Relaxed structures: Zn2HfGeO6

In Zn2HfGeO6, a fraction x of the Zn atoms was replaced by Cd. Every composition used one cell of 10 atoms with 2 of these sites, and the atoms and the lattice relaxed.

Cd2HfGeO6 (R3), relaxed in PBE (VASP):
{"group": "R3", "cell": {"a": 5.457, "c": 13.76}, "sites": [["Cd", "3a", 0, 0, 0.2625], ["Cd", "3a", 0, 0, 0.7582], ["Ge", "3a", 0, 0, 0.9994], ["Hf", "3a", 0, 0, 0.5002], ["O", "9b", 0.0113, 0.597, 0.7432], ["O", "9b", 0.0842, 0.3519, 0.5824]]}
